Relaxed structures: WIr3

The amount of Ta in WIr3 was varied, by putting it in place of one W atom in cells of 24 and 16 atoms. In each cell the atoms and the lattice relaxed.

Ta substituting for W in WIr3 (P63/mmc), 16.7% Ta, relaxed in r2SCAN (VASP):
{"group": "R32", "cell": {"a": 9.569, "c": 13.239}, "sites": [["Ir", "9d", 0, 0.4997, 0], ["Ir", "9e", 0, 0.1668, 0.5], ["Ir", "18f", 0, 0.1685, 0.1674], ["Ir", "18f", 0.0015, 0.5008, 0.3331], ["Ta", "3a", 0, 0, 0], ["W", "6c", 0, 0, 0.3327], ["W", "9e", 0, 0.666, 0.5]]}

Ta substituting for W in WIr3 (P63/mmc), 16.7% Ta, relaxed in PBEsol (VASP):
{"group": "R32", "cell": {"a": 9.524, "c": 13.181}, "sites": [["Ir", "9d", 0, 0.4996, 0], ["Ir", "9e", 0, 0.1669, 0.5], ["Ir", "18f", 0, 0.1685, 0.1674], ["Ir", "18f", 0.0014, 0.5006, 0.3331], ["Ta", "3a", 0, 0, 0], ["W", "6c", 0, 0, 0.3327], ["W", "9e", 0, 0.6661, 0.5]]}

Ta substituting for W in WIr3 (P63/mmc), 25% Ta, relaxed in r2SCAN (VASP):
{"group": "P-6m2", "cell": {"a": 5.527, "c": 8.835}, "sites": [["Ir", "3j", 0.1665, 0.333, 0], ["Ir", "3k", 0.1669, 0.3339, 0.5], ["Ir", "6n", 0.3302, 0.1651, 0.2517], ["Ta", "1e", "2/3", "1/3", 0], ["W", "1f", "2/3", "1/3", 0.5], ["W", "2h", "1/3", "2/3", 0.2489]]}

Ta substituting for W in WIr3 (P63/mmc), 25% Ta, relaxed in PBEsol (VASP):
{"group": "P-6m2", "cell": {"a": 5.501, "c": 8.796}, "sites": [["Ir", "3j", 0.1663, 0.3327, 0], ["Ir", "3k", 0.1668, 0.3336, 0.5], ["Ir", "6n", 0.3302, 0.1651, 0.2516], ["Ta", "1e", "2/3", "1/3", 0], ["W", "1f", "2/3", "1/3", 0.5], ["W", "2h", "1/3", "2/3", 0.249]]}
